Relaxed structures: MgCdZn3Te5

Films of MgCdZn3Te5 with (010) faces were cut to different thicknesses. Each has the bulk's composition, and bare surfaces. Indices refer to the conventional cell of the ordered crystal (Cm). The in-plane lattice was held at the bulk's, and all atoms relaxed.

MgCdZn3Te5 (Cm), relaxed in PBEsol:
{"group": "Cm", "cell": {"a": 14.553, "b": 4.385, "c": 10.81, "beta": 119.15}, "sites": [["Cd", "2a", 0.2954, 0.5, 0.6965], ["Mg", "2a", 0.1035, 0.5, 0.9019], ["Te", "2a", 0.0043, 0, 0.2515], ["Te", "2a", 0.0846, 0.5, 0.6329], ["Te", "2a", 0.2113, 0, 0.0633], ["Te", "2a", 0.2978, 0.5, 0.4389], ["Te", "2a", 0.4017, 0, 0.8655], ["Zn", "2a", 0.2007, 0, 0.2998], ["Zn", "2a", 0.4066, 0, 0.1116], ["Zn", "2a", 0.494, 0.5, 0.4881]]}

MgCdZn3Te5 (Cm), relaxed in r2SCAN:
{"group": "Cm", "cell": {"a": 14.672, "b": 4.419, "c": 10.891, "beta": 119.18}, "sites": [["Cd", "2a", 0.2045, 0, 0.3035], ["Mg", "2a", 0.3965, 0, 0.0976], ["Te", "2a", 0.0973, 0.5, 0.1339], ["Te", "2a", 0.2024, 0, 0.5619], ["Te", "2a", 0.2894, 0.5, 0.9385], ["Te", "2a", 0.4152, 0, 0.3656], ["Te", "2a", 0.4957, 0.5, 0.748], ["Zn", "2a", 0.0058, 0, 0.5111], ["Zn", "2a", 0.0936, 0.5, 0.8884], ["Zn", "2a", 0.2995, 0.5, 0.7014]]}

The (010) surface of MgCdZn3Te5 (Cm), 4.4 Å film, relaxed in HSE06:
20
Lattice="13.3801 0.0154 0 -3.0566 10.4836 0 0 0 15.1924" pbc="T T F"
Te 12.072 0.306 6.122
Te 0.085 4.668 6.1
Te 7.602 6.697 6.344
Te 1.73 8.983 6.302
Te 6.2 2.575 6.494
Mg 0.449 2.147 7.126
Zn 9.383 8.423 7.155
Cd 1.951 6.37 7.26
Zn 6.484 0.143 7.417
Zn 7.954 4.32 7.358
Zn 11.646 5.393 7.775
Zn -0.265 9.554 7.835
Cd 10.169 1.136 7.932
Zn 4.221 3.174 8.038
Mg 5.611 7.396 8.067
Te -2.018 7.809 8.699
Te 2.44 1.448 8.848
Te 9.948 3.748 8.891
Te 3.854 5.54 9.07
Te 5.247 9.918 9.093

The (010) surface of MgCdZn3Te5 (Cm), 4.4 Å film, relaxed in PBEsol:
20
Lattice="13.2438 0 0 -3.0375 10.3744 0 0 0 15.1924" pbc="T T F"
Te 11.946 0.271 6.117
Te 0.075 4.632 6.095
Te 7.537 6.605 6.316
Te 1.706 8.89 6.316
Te 6.132 2.541 6.49
Mg 0.429 2.128 7.172
Zn 9.278 8.314 7.165
Cd 1.921 6.302 7.285
Zn 6.417 0.145 7.433
Zn 7.868 4.264 7.356
Zn 11.521 5.332 7.759
Zn -0.272 9.452 7.836
Cd 10.062 1.114 7.908
Zn 4.175 3.126 8.028
Mg 5.532 7.316 8.021
Te -2.009 7.728 8.702
Te 2.434 1.417 8.876
Te 9.847 3.703 8.877
Te 3.805 5.458 9.076
Te 5.178 9.819 9.098

The (010) surface of MgCdZn3Te5 (Cm), 4.4 Å film, relaxed in r2SCAN:
20
Lattice="13.3454 0.0063 0 -3.0558 10.4543 0 0 0 15.1924" pbc="T T F"
Te 12.044 0.282 6.117
Te 0.071 4.658 6.1
Te 7.591 6.665 6.346
Te 1.723 8.963 6.308
Te 6.188 2.566 6.506
Mg 0.441 2.139 7.136
Zn 9.354 8.387 7.157
Cd 1.932 6.352 7.28
Zn 6.463 0.146 7.426
Zn 7.932 4.304 7.365
Zn 11.607 5.376 7.766
Zn -0.268 9.528 7.828
Cd 10.133 1.128 7.913
Zn 4.21 3.157 8.035
Mg 5.586 7.369 8.056
Te -2.012 7.79 8.687
Te 2.446 1.435 8.847
Te 9.924 3.739 8.885
Te 3.843 5.506 9.075
Te 5.216 9.888 9.092

The (010) surface of MgCdZn3Te5 (Cm), 6.6 Å film, relaxed in HSE06:
30
Lattice="13.3801 0.0154 0 -3.0566 10.4836 0 0 0 17.3848" pbc="T T F"
Te 11.951 0.34 6.222
Te -0.203 4.722 6.32
Te 7.535 6.759 6.295
Te 1.38 9.089 6.347
Te 5.985 2.665 6.383
Mg 0.515 2.136 6.834
Cd 1.899 6.423 6.883
Zn 6.401 0.175 6.99
Zn 7.927 4.293 6.992
Zn 9.435 8.398 6.966
Cd 10.673 0.923 8.692
Te 2.459 1.537 8.692
Zn 4.706 3.052 8.692
Te 9.818 3.667 8.692
Zn -1.332 5.182 8.692
Te 3.881 5.62 8.692
Mg 6.159 7.243 8.692
Te -2.053 7.809 8.692
Zn 0.149 9.43 8.692
Te 5.182 9.899 8.692
Zn 6.401 0.175 10.395
Zn 7.927 4.293 10.392
Zn 9.435 8.398 10.419
Cd 1.899 6.423 10.502
Mg 0.515 2.136 10.551
Te 5.985 2.665 11.001
Te 1.38 9.089 11.038
Te -0.203 4.722 11.064
Te 7.535 6.759 11.09
Te 11.951 0.34 11.163

The (010) surface of MgCdZn3Te5 (Cm), 6.6 Å film, relaxed in PBEsol:
30
Lattice="13.2438 0 0 -3.0375 10.3744 0 0 0 17.3848" pbc="T T F"
Te 11.801 0.301 6.225
Te -0.237 4.701 6.33
Te 7.474 6.662 6.292
Te 5.917 2.635 6.402
Te 1.349 9 6.367
Mg 0.488 2.121 6.863
Cd 1.86 6.361 6.945
Zn 6.322 0.176 7.045
Zn 7.838 4.234 7.049
Zn 9.326 8.296 7.016
Cd 10.589 0.893 8.692
Te 2.452 1.508 8.692
Zn 4.668 2.996 8.692
Te 9.741 3.611 8.692
Zn -1.311 5.138 8.692
Te 3.85 5.532 8.692
Mg 6.126 7.148 8.692
Te -2.021 7.731 8.692
Zn 0.151 9.326 8.692
Te 5.129 9.79 8.692
Zn 6.322 0.176 10.34
Zn 7.838 4.234 10.335
Cd 1.86 6.361 10.439
Zn 9.326 8.296 10.369
Mg 0.488 2.121 10.521
Te 5.917 2.635 10.983
Te 1.349 9 11.018
Te -0.237 4.701 11.055
Te 7.474 6.662 11.093
Te 11.801 0.301 11.159

The (010) surface of MgCdZn3Te5 (Cm), 6.6 Å film, relaxed in r2SCAN:
30
Lattice="13.3454 0.0063 0 -3.0558 10.4543 0 0 0 17.3848" pbc="T T F"
Te 11.923 0.311 6.216
Te -0.223 4.716 6.323
Te 7.53 6.722 6.299
Te 5.973 2.655 6.394
Te 1.367 9.076 6.357
Mg 0.51 2.131 6.832
Cd 1.876 6.412 6.914
Zn 6.371 0.181 7.022
Zn 7.899 4.275 7.026
Zn 9.404 8.362 6.992
Cd 10.663 0.902 8.692
Te 2.454 1.534 8.692
Zn 4.698 3.03 8.692
Te 9.798 3.646 8.692
Zn -1.333 5.171 8.692
Te 3.876 5.586 8.692
Mg 6.146 7.215 8.692
Te -2.043 7.79 8.692
Zn 0.144 9.41 8.692
Te 5.158 9.867 8.692
Zn 6.371 0.181 10.363
Zn 7.899 4.275 10.359
Zn 9.404 8.362 10.393
Cd 1.876 6.412 10.471
Mg 0.51 2.131 10.553
Te 5.973 2.655 10.991
Te 1.367 9.076 11.028
Te -0.223 4.716 11.061
Te 7.53 6.722 11.086
Te 11.923 0.311 11.169

The (010) surface of MgCdZn3Te5 (Cm), 8.8 Å film, relaxed in HSE06:
40
Lattice="13.3801 0.0154 0 -3.0566 10.4836 0 0 0 19.5771" pbc="T T F"
Te 11.963 0.347 6.14
Te 7.56 6.752 6.196
Te -0.219 4.728 6.265
Te 1.387 9.078 6.301
Te 5.998 2.653 6.357
Mg 0.427 2.167 6.99
Cd 1.836 6.43 7
Zn 9.377 8.427 7.014
Zn 6.346 0.181 7.092
Zn 7.874 4.323 7.068
Cd 10.527 0.986 8.46
Zn -1.459 5.241 8.525
Mg 6.079 7.287 8.472
Zn 0.056 9.431 8.548
Zn 4.636 3.069 8.574
Te 3.852 5.626 8.738
Te -2.132 7.843 8.747
Te 2.431 1.537 8.762
Te 9.734 3.713 8.784
Te 5.114 9.914 8.788
Te 12.07 0.392 10.839
Te 6.087 2.609 10.83
Te -0.048 4.664 10.79
Te 7.593 6.786 10.815
Te 1.515 8.947 10.793
Zn 8.274 4.197 11.03
Zn 9.797 8.318 11.003
Mg 0.917 2.037 11.105
Cd 2.308 6.22 11.117
Zn 3.703 10.49 11.052
Zn 11.507 5.431 12.485
Zn -0.345 9.557 12.509
Cd 10.054 1.196 12.577
Zn 4.216 3.177 12.563
Mg 5.589 7.417 12.588
Te -2.221 7.887 13.22
Te 9.605 3.844 13.276
Te 4.942 9.977 13.312
Te 2.398 1.502 13.381
Te 3.745 5.581 13.437

The (010) surface of MgCdZn3Te5 (Cm), 8.8 Å film, relaxed in PBEsol:
40
Lattice="13.2438 0 0 -3.0375 10.3744 0 0 0 19.5771" pbc="T T F"
Te 11.815 0.314 6.164
Te 7.514 6.651 6.183
Te -0.253 4.701 6.287
Te 1.357 8.987 6.338
Te 5.93 2.622 6.386
Mg 0.378 2.156 7.082
Zn 7.788 4.266 7.117
Cd 1.788 6.366 7.076
Zn 9.269 8.325 7.064
Zn 6.265 0.185 7.155
Cd 10.424 0.958 8.482
Zn -1.453 5.198 8.538
Mg 6.038 7.2 8.45
Zn 4.6 3.021 8.593
Zn 0.055 9.323 8.571
Te 2.43 1.508 8.792
Te 9.641 3.66 8.801
Te 3.817 5.546 8.755
Te -2.109 7.766 8.766
Te 5.045 9.805 8.816
Te 11.957 0.359 10.822
Te 6.031 2.578 10.812
Te -0.058 4.618 10.761
Te 7.533 6.695 10.785
Te 1.501 8.847 10.776
Zn 6.688 0.011 11.04
Zn 8.196 4.136 11.006
Zn 9.703 8.208 10.984
Mg 0.934 2.013 11.127
Cd 2.283 6.146 11.095
Zn 11.368 5.372 12.422
Cd 9.929 1.179 12.501
Zn 4.166 3.137 12.513
Mg 5.481 7.343 12.495
Zn -0.353 9.453 12.46
Te 9.497 3.8 13.239
Te -2.21 7.809 13.191
Te 4.851 9.888 13.29
Te 2.411 1.464 13.394
Te 3.674 5.501 13.413

The (010) surface of MgCdZn3Te5 (Cm), 8.8 Å film, relaxed in r2SCAN:
40
Lattice="13.3454 0.0063 0 -3.0558 10.4543 0 0 0 19.5771" pbc="T T F"
Te 11.934 0.32 6.14
Te 7.558 6.714 6.2
Te -0.247 4.722 6.277
Te 1.371 9.065 6.315
Te 5.986 2.644 6.373
Mg 0.418 2.163 6.998
Cd 1.803 6.42 7.037
Zn 9.347 8.39 7.035
Zn 6.315 0.188 7.119
Zn 7.849 4.305 7.096
Cd 10.509 0.97 8.466
Zn -1.462 5.23 8.538
Mg 6.067 7.26 8.469
Zn 4.633 3.048 8.586
Zn 0.052 9.407 8.557
Te 3.845 5.594 8.735
Te -2.125 7.823 8.748
Te 2.432 1.532 8.762
Te 9.708 3.697 8.792
Te 5.086 9.882 8.788
Te 12.046 0.37 10.842
Te 6.075 2.599 10.829
Te -0.059 4.652 10.789
Te 7.577 6.762 10.815
Te 1.507 8.921 10.785
Zn 6.738 0.006 11.039
Zn 8.253 4.183 11.02
Zn 9.777 8.279 10.991
Mg 0.922 2.03 11.108
Cd 2.308 6.194 11.111
Cd 10.004 1.196 12.54
Zn 4.202 3.16 12.543
Zn 11.46 5.418 12.458
Zn -0.352 9.529 12.481
Mg 5.563 7.393 12.579
Te -2.215 7.868 13.204
Te 9.572 3.841 13.263
Te 4.898 9.952 13.3
Te 2.413 1.483 13.378
Te 3.733 5.544 13.437
